Crystal record: RbCa2O6I (R-3)

RbCa2O6I was built from RbSr2O6I (R-3) by replacing Sr by Ca.

How was it computed?
Structure relaxed by r2SCAN in our DFT code. Also run on that structure: the hybrid HSE06 (VASP). Relaxed separately: PBEsol (our DFT code).

Computing times, on virtual CPUs of a shared AMD EPYC server
Method | k-points | One run
r2SCAN (our DFT code) | 5×5×5 | 39 s on 1 CPU
PBEsol (our DFT code) | 5×5×5 | 18 s on 1 CPU
r2SCAN+D4 (our DFT code) | 5×5×5 | 17 s on 1 CPU
TASK (VASP) | 5×5×5 | not given
HSE06 (VASP) | 3×3×3 | not given
HSE06+BSE (VASP) | 5×5×5 | not given
One run is the wall time to compute the 10-atom cell from scratch, at fixed geometry with those k-points, plus any analysis of its bands, orbitals and charges, which differs between methods. The time of a method with +BSE in its name includes its semilocal bands and screening, but not the run whose gap it borrows.

Spin-orbit coupling is left out of the properties listed below, though the crystal holds I. The formation energy's elemental references include the I2 molecule.

What does the calculation predict?
Band gap (eV): r2SCAN gives 3.41, HSE06 gives 4.52, PBEsol gives 2.61
Formation energy (eV/atom): r2SCAN gives −1.902, PBEsol gives −1.833
Volume per atom (Å³): r2SCAN gives 15.76, PBEsol gives 15.63
Mean static permittivity: r2SCAN gives 8.6, PBEsol gives 9.2
Bulk modulus (GPa): PBEsol gives 66
Harmonic-mean electron mass (m_e): r2SCAN gives 0.629, PBEsol gives 0.631

In r2SCAN the gap is indirect; the valence edge is mainly O p. TASK in the program VASP disagrees on the harmonic-mean electron mass, giving 0.974 m_e. Excitons were added by the Bethe-Salpeter equation (HSE06+BSE, in VASP), on PBEsol bands moved rigidly to the gap of HSE06. In tests, such excitons' binding energies lay up to 35% above those of published calculations. The ions are held still. In a polar crystal their screening weakens the real binding, at times severalfold if it is well under 1 eV. The equation's k-mesh and limited bands can put its refractive index 5% off, or 10% near the absorption edge. HSE06's gap is often 1 to 3 eV too narrow in a wide-gap crystal, and about 1 eV in a thin film, which puts the excitons too low by as much, and an index up to 15% too high. In HSE06+BSE, the lowest direct exciton's binding energy is 1.69 eV and the mean refractive index at 589 nm is 1.86. The binding energy counts from the smallest direct gap, and that exciton is dark or weak.

What is known of its stability?
At 0 K, r2SCAN finds no imaginary vibration at the zone centre.

Where are the atoms?
The crystal is trigonal (R-3). Its primitive cell in extended XYZ format, in Å:
10
Lattice="3.0582 1.7656 4.8641 -3.0582 1.7656 4.8641 0 -3.5313 4.8641" pbc="T T T"
O -0.547 1.405 6.166
O 0.547 -1.405 8.426
O -0.943 -1.176 6.166
O 0.943 1.176 8.426
O 1.49 -0.229 6.166
O -1.49 0.229 8.426
Rb 0 0 0
Ca 0 0 4.176
Ca 0 0 10.416
I 0 0 7.296

Rb has 6 O at 2.85 Å; Ca has 6 O at 2.28 to 2.50 Å; I has 6 O at 1.88 Å.